Crystal record: ZnPdNiIn (F-43m)

ZnPdNiIn was built from MgPdNiIn (F-43m) by replacing Mg by Zn.

r2SCAN: meta-GGA DFT (our DFT code), gave the structure
HSE06: hybrid DFT (our DFT code), relaxed for itself

Computing times, on virtual CPUs of a shared AMD EPYC server
Method | k-points | One run
r2SCAN (our DFT code) | 11×11×11 | 35 s on 1 CPU
LAK (VASP) | 11×11×11 | not given
HSEsol (our DFT code) | 9×9×9 | 73 s on 4 CPUs
HSE06 (our DFT code) | 9×9×9 | 59 s on 4 CPUs
One run is the wall time to compute the 4-atom cell from scratch, at fixed geometry with those k-points, plus any analysis of its bands, orbitals and charges, which differs between methods.

The properties listed below are for a state with no moment on Ni. The plasma energy is the unscreened one, from the bands' slopes on the Fermi surface, which was sampled on a fine grid of its own, and not on the k-mesh. It is not the plasmon's energy, which is shifted by transitions between bands. Among metals that have been measured, Drude fits to optical data mostly come within 10% of such values for simple and noble metals. They are up to about 40% lower for transition metals and their compounds, and lower still for strongly correlated ones. The product ρλ of resistivity and mean free path follows from the Fermi surface alone, which was sampled on a fine grid of its own, and not on the k-mesh. It assumes one mean free path λ for all electrons, and gives neither ρ nor λ by itself. The smaller it is, the less resistivity a thin film's or wire's surfaces add. As a guide to real films it is rough: among metals that have been measured, fits to resistivity against thickness match it for some, and are larger for most, at times tenfold. HSE06 tends to make a metal's bands too wide and its moments too large, so a GGA is often nearer to measurement.

Property | Method and value
Formation energy (eV/atom) | r2SCAN gives −0.319, HSE06 gives −0.425
Volume per atom (Å³) | r2SCAN gives 14.67, HSE06 gives 14.81
Drude plasma energy (mean over directions), in eV | r2SCAN gives 7.30
Resistivity times mean free path, ρλ (mean over directions), in 10⁻¹⁶ Ω m² | r2SCAN gives 7.78

It has no band gap in r2SCAN, and the states at the Fermi level are mainly Ni d and In p. It has none in HSEsol or HSE06 either. BLYP in the program VASP disagrees on the volume per atom, giving 16.21 Å³.

At 0 K, PBEsol in our DFT code finds an imaginary vibration in a supercell of 256 atoms, which may only come from too few k-points, though SOGGA11 in the program VASP finds no imaginary vibration at the zone centre.

The crystal is cubic (F-43m). Its primitive cell in fractional coordinates:
a, b, c = 4.362, 4.362, 4.362 Å; α, β, γ = 60°, 60°, 60°
Zn 0 0 0
Ni 0.75 0.75 0.75
Pd 0.25 0.25 0.25
In 0.5 0.5 0.5